Relaxed structures: Ru2Al3

In Ru2Al3, one Al atom in 15 (next to 6 Al and 8 Ru) was replaced by Fe, Co or Cu. All runs used one cell of 25 atoms, in which the atoms and the lattice relaxed.

Fe substituting for Al (next to 6 Al and 8 Ru) in Ru2Al3 (I4/mmm), 1 in 15, spin-polarized, relaxed in r2SCAN:
{"group": "I4/m", "cell": {"a": 6.873, "c": 14.282}, "sites": [["Al", "4e", 0, 0, 0.1941], ["Al", "8h", 0.1, 0.7002, 0.5], ["Al", "16i", 0.1002, 0.6993, 0.3061], ["Fe", "2a", 0, 0, 0], ["Ru", "4e", 0, 0, 0.3933], ["Ru", "16i", 0.0997, 0.7017, 0.1053]]}

Fe substituting for Al (next to 6 Al and 8 Ru) in Ru2Al3 (I4/mmm), 1 in 15, spin-polarized, relaxed in PBEsol:
{"group": "I4/m", "cell": {"a": 6.856, "c": 14.252}, "sites": [["Al", "4e", 0, 0, 0.1939], ["Al", "8h", 0.0997, 0.7002, 0.5], ["Al", "16i", 0.1002, 0.699, 0.3064], ["Fe", "2a", 0, 0, 0], ["Ru", "4e", 0, 0, 0.3934], ["Ru", "16i", 0.0992, 0.7027, 0.1045]]}

Co substituting for Al (next to 6 Al and 8 Ru) in Ru2Al3 (I4/mmm), 1 in 15, spin-polarized, relaxed in r2SCAN:
{"group": "I4/m", "cell": {"a": 6.874, "c": 14.26}, "sites": [["Al", "4e", 0, 0, 0.1945], ["Al", "8h", 0.0988, 0.7009, 0.5], ["Al", "16i", 0.0994, 0.6992, 0.3061], ["Co", "2a", 0, 0, 0], ["Ru", "4e", 0, 0, 0.3933], ["Ru", "16i", 0.0994, 0.7025, 0.1053]]}

Co substituting for Al (next to 6 Al and 8 Ru) in Ru2Al3 (I4/mmm), 1 in 15, spin-polarized, relaxed in PBEsol:
{"group": "I4/m", "cell": {"a": 6.858, "c": 14.2}, "sites": [["Al", "4e", 0, 0, 0.1917], ["Al", "8h", 0.1004, 0.6999, 0.5], ["Al", "16i", 0.1, 0.6996, 0.3061], ["Co", "2a", 0, 0, 0], ["Ru", "4e", 0, 0, 0.3934], ["Ru", "16i", 0.0992, 0.7024, 0.1045]]}

Cu substituting for Al (next to 6 Al and 8 Ru) in Ru2Al3 (I4/mmm), 1 in 15, relaxed in r2SCAN:
{"group": "I4/m", "cell": {"a": 6.884, "c": 14.211}, "sites": [["Al", "4e", 0, 0, 0.1924], ["Al", "8h", 0.1002, 0.7005, 0.5], ["Al", "16i", 0.0992, 0.6998, 0.3058], ["Cu", "2a", 0, 0, 0], ["Ru", "4e", 0, 0, 0.3935], ["Ru", "16i", 0.1002, 0.701, 0.1056]]}

Cu substituting for Al (next to 6 Al and 8 Ru) in Ru2Al3 (I4/mmm), 1 in 15, relaxed in PBEsol:
{"group": "I4/m", "cell": {"a": 6.875, "c": 14.18}, "sites": [["Al", "4e", 0, 0, 0.1918], ["Al", "8h", 0.1007, 0.7001, 0.5], ["Al", "16i", 0.0992, 0.6999, 0.3059], ["Cu", "2a", 0, 0, 0], ["Ru", "4e", 0, 0, 0.3937], ["Ru", "16i", 0.1003, 0.7011, 0.1054]]}
